Relaxed structures: ScAlN2

A uniaxial stress strained ScAlN2 along [100]. Positive strain is tensile. Indices refer to the conventional cell of the ordered crystal (Pmmn). On the cubic axes of the simpler crystal in which Al and Sc aren't told apart, [100] is of the type <110>. The atoms and the rest of the lattice relaxed, so that the only stress is the imposed one.

ScAlN2 (Pmmn), relaxed in BLYP (VASP):
{"group": "Pmmn", "origin": 2, "cell": {"a": 3.042, "b": 4.455, "c": 6.086}, "sites": [["Al", "2a", 0.25, 0.25, 0.6216], ["N", "2b", 0.25, 0.75, 0.1406], ["N", "2b", 0.25, 0.75, 0.6039], ["Sc", "2a", 0.25, 0.25, 0.1348]]}

ScAlN2 (Pmmn), relaxed in rSCAN (VASP):
{"group": "Pmmn", "origin": 2, "cell": {"a": 3.002, "b": 4.373, "c": 6.011}, "sites": [["Al", "2a", 0.25, 0.25, 0.6215], ["N", "2b", 0.25, 0.75, 0.1411], ["N", "2b", 0.25, 0.75, 0.604], ["Sc", "2a", 0.25, 0.25, 0.1351]]}

ScAlN2 (Pmmn), relaxed in AM05 (SIESTA):
{"group": "Pmmn", "origin": 2, "cell": {"a": 3.012, "b": 4.354, "c": 6.001}, "sites": [["Al", "2a", 0.25, 0.25, 0.6229], ["N", "2b", 0.25, 0.75, 0.1374], ["N", "2b", 0.25, 0.75, 0.6056], ["Sc", "2a", 0.25, 0.25, 0.1345]]}

ScAlN2 (Pmmn), -1.5% uniaxial strain along [100], relaxed in r2SCAN (VASP):
{"group": "Pmmn", "origin": 2, "cell": {"a": 2.961, "b": 4.404, "c": 6.024}, "sites": [["Al", "2a", 0.25, 0.25, 0.6216], ["N", "2b", 0.25, 0.75, 0.1417], ["N", "2b", 0.25, 0.75, 0.6035], ["Sc", "2a", 0.25, 0.25, 0.135]]}

ScAlN2 (Pmmn), -1.5% uniaxial strain along [100], relaxed in PBEsol (Quantum ESPRESSO):
{"group": "Pmmn", "origin": 2, "cell": {"a": 2.958, "b": 4.376, "c": 5.996}, "sites": [["Al", "2a", 0.25, 0.25, 0.6227], ["N", "2b", 0.25, 0.75, 0.1388], ["N", "2b", 0.25, 0.75, 0.6049], ["Sc", "2a", 0.25, 0.25, 0.1345]]}

ScAlN2 (Pmmn), -1.5% uniaxial strain along [100], relaxed in BLYP (VASP):
{"group": "Pmmn", "origin": 2, "cell": {"a": 2.997, "b": 4.483, "c": 6.085}, "sites": [["Al", "2a", 0.25, 0.25, 0.6218], ["N", "2b", 0.25, 0.75, 0.1413], ["N", "2b", 0.25, 0.75, 0.6035], ["Sc", "2a", 0.25, 0.25, 0.135]]}

ScAlN2 (Pmmn), -1.5% uniaxial strain along [100], relaxed in rSCAN (VASP):
{"group": "Pmmn", "origin": 2, "cell": {"a": 2.957, "b": 4.395, "c": 6.015}, "sites": [["Al", "2a", 0.25, 0.25, 0.6216], ["N", "2b", 0.25, 0.75, 0.1416], ["N", "2b", 0.25, 0.75, 0.6036], ["Sc", "2a", 0.25, 0.25, 0.1352]]}

ScAlN2 (Pmmn), -1.5% uniaxial strain along [100], relaxed in AM05 (SIESTA):
{"group": "Pmmn", "origin": 2, "cell": {"a": 2.967, "b": 4.372, "c": 6.008}, "sites": [["Al", "2a", 0.25, 0.25, 0.623], ["N", "2b", 0.25, 0.75, 0.1381], ["N", "2b", 0.25, 0.75, 0.6052], ["Sc", "2a", 0.25, 0.25, 0.1347]]}

ScAlN2 (Pmmn), +1.5% uniaxial strain along [100], relaxed in r2SCAN (VASP):
{"group": "Pmmn", "origin": 2, "cell": {"a": 3.052, "b": 4.36, "c": 6.018}, "sites": [["Al", "2a", 0.25, 0.25, 0.6213], ["N", "2b", 0.25, 0.75, 0.1405], ["N", "2b", 0.25, 0.75, 0.6044], ["Sc", "2a", 0.25, 0.25, 0.1347]]}

ScAlN2 (Pmmn), +1.5% uniaxial strain along [100], relaxed in PBEsol (Quantum ESPRESSO):
{"group": "Pmmn", "origin": 2, "cell": {"a": 3.048, "b": 4.336, "c": 5.985}, "sites": [["Al", "2a", 0.25, 0.25, 0.6225], ["N", "2b", 0.25, 0.75, 0.1375], ["N", "2b", 0.25, 0.75, 0.6058], ["Sc", "2a", 0.25, 0.25, 0.1343]]}

ScAlN2 (Pmmn), +1.5% uniaxial strain along [100], relaxed in BLYP (VASP):
{"group": "Pmmn", "origin": 2, "cell": {"a": 3.088, "b": 4.426, "c": 6.09}, "sites": [["Al", "2a", 0.25, 0.25, 0.6214], ["N", "2b", 0.25, 0.75, 0.1399], ["N", "2b", 0.25, 0.75, 0.6044], ["Sc", "2a", 0.25, 0.25, 0.1347]]}

ScAlN2 (Pmmn), +1.5% uniaxial strain along [100], relaxed in rSCAN (VASP):
{"group": "Pmmn", "origin": 2, "cell": {"a": 3.047, "b": 4.351, "c": 6.009}, "sites": [["Al", "2a", 0.25, 0.25, 0.6214], ["N", "2b", 0.25, 0.75, 0.1404], ["N", "2b", 0.25, 0.75, 0.6045], ["Sc", "2a", 0.25, 0.25, 0.1349]]}

ScAlN2 (Pmmn), +1.5% uniaxial strain along [100], relaxed in AM05 (SIESTA):
{"group": "Pmmn", "origin": 2, "cell": {"a": 3.057, "b": 4.334, "c": 5.997}, "sites": [["Al", "2a", 0.25, 0.25, 0.6228], ["N", "2b", 0.25, 0.75, 0.1368], ["N", "2b", 0.25, 0.75, 0.606], ["Sc", "2a", 0.25, 0.25, 0.1344]]}

ScAlN2 (Pmmn), +3% uniaxial strain along [100], relaxed in r2SCAN (VASP):
{"group": "Pmmn", "origin": 2, "cell": {"a": 3.097, "b": 4.337, "c": 6.018}, "sites": [["Al", "2a", 0.25, 0.25, 0.6212], ["N", "2b", 0.25, 0.75, 0.1398], ["N", "2b", 0.25, 0.75, 0.6048], ["Sc", "2a", 0.25, 0.25, 0.1346]]}

ScAlN2 (Pmmn), +3% uniaxial strain along [100], relaxed in PBEsol (Quantum ESPRESSO):
{"group": "Pmmn", "origin": 2, "cell": {"a": 3.093, "b": 4.315, "c": 5.983}, "sites": [["Al", "2a", 0.25, 0.25, 0.6224], ["N", "2b", 0.25, 0.75, 0.1368], ["N", "2b", 0.25, 0.75, 0.6062], ["Sc", "2a", 0.25, 0.25, 0.1341]]}

ScAlN2 (Pmmn), +3% uniaxial strain along [100], relaxed in BLYP (VASP):
{"group": "Pmmn", "origin": 2, "cell": {"a": 3.134, "b": 4.398, "c": 6.096}, "sites": [["Al", "2a", 0.25, 0.25, 0.6211], ["N", "2b", 0.25, 0.75, 0.1391], ["N", "2b", 0.25, 0.75, 0.6048], ["Sc", "2a", 0.25, 0.25, 0.1344]]}

ScAlN2 (Pmmn), +3% uniaxial strain along [100], relaxed in rSCAN (VASP):
{"group": "Pmmn", "origin": 2, "cell": {"a": 3.092, "b": 4.329, "c": 6.01}, "sites": [["Al", "2a", 0.25, 0.25, 0.6212], ["N", "2b", 0.25, 0.75, 0.1397], ["N", "2b", 0.25, 0.75, 0.605], ["Sc", "2a", 0.25, 0.25, 0.1346]]}

ScAlN2 (Pmmn), +3% uniaxial strain along [100], relaxed in AM05 (SIESTA):
{"group": "Pmmn", "origin": 2, "cell": {"a": 3.103, "b": 4.314, "c": 5.994}, "sites": [["Al", "2a", 0.25, 0.25, 0.6228], ["N", "2b", 0.25, 0.75, 0.1361], ["N", "2b", 0.25, 0.75, 0.6064], ["Sc", "2a", 0.25, 0.25, 0.1343]]}

ScAlN2 (Pmmn), +3% uniaxial strain along [100], other dimensions held, relaxed in r2SCAN (VASP):
{"group": "Pmmn", "origin": 2, "cell": {"a": 3.097, "b": 4.382, "c": 6.02}, "sites": [["Al", "2a", 0.25, 0.25, 0.6214], ["N", "2b", 0.25, 0.75, 0.1399], ["N", "2b", 0.25, 0.75, 0.6048], ["Sc", "2a", 0.25, 0.25, 0.1346]]}

ScAlN2 (Pmmn), +3% uniaxial strain along [100], other dimensions held, relaxed in PBEsol (Quantum ESPRESSO):
{"group": "Pmmn", "origin": 2, "cell": {"a": 3.093, "b": 4.356, "c": 5.989}, "sites": [["Al", "2a", 0.25, 0.25, 0.6226], ["N", "2b", 0.25, 0.75, 0.1369], ["N", "2b", 0.25, 0.75, 0.6061], ["Sc", "2a", 0.25, 0.25, 0.1341]]}

ScAlN2 (Pmmn), +3% uniaxial strain along [100], other dimensions held, relaxed in BLYP (VASP):
{"group": "Pmmn", "origin": 2, "cell": {"a": 3.134, "b": 4.455, "c": 6.086}, "sites": [["Al", "2a", 0.25, 0.25, 0.6215], ["N", "2b", 0.25, 0.75, 0.1392], ["N", "2b", 0.25, 0.75, 0.6048], ["Sc", "2a", 0.25, 0.25, 0.1344]]}

ScAlN2 (Pmmn), +3% uniaxial strain along [100], other dimensions held, relaxed in rSCAN (VASP):
{"group": "Pmmn", "origin": 2, "cell": {"a": 3.092, "b": 4.373, "c": 6.011}, "sites": [["Al", "2a", 0.25, 0.25, 0.6214], ["N", "2b", 0.25, 0.75, 0.1398], ["N", "2b", 0.25, 0.75, 0.6049], ["Sc", "2a", 0.25, 0.25, 0.1346]]}

ScAlN2 (Pmmn), +3% uniaxial strain along [100], other dimensions held, relaxed in AM05 (SIESTA):
{"group": "Pmmn", "origin": 2, "cell": {"a": 3.103, "b": 4.354, "c": 6.001}, "sites": [["Al", "2a", 0.25, 0.25, 0.623], ["N", "2b", 0.25, 0.75, 0.1362], ["N", "2b", 0.25, 0.75, 0.6064], ["Sc", "2a", 0.25, 0.25, 0.1343]]}
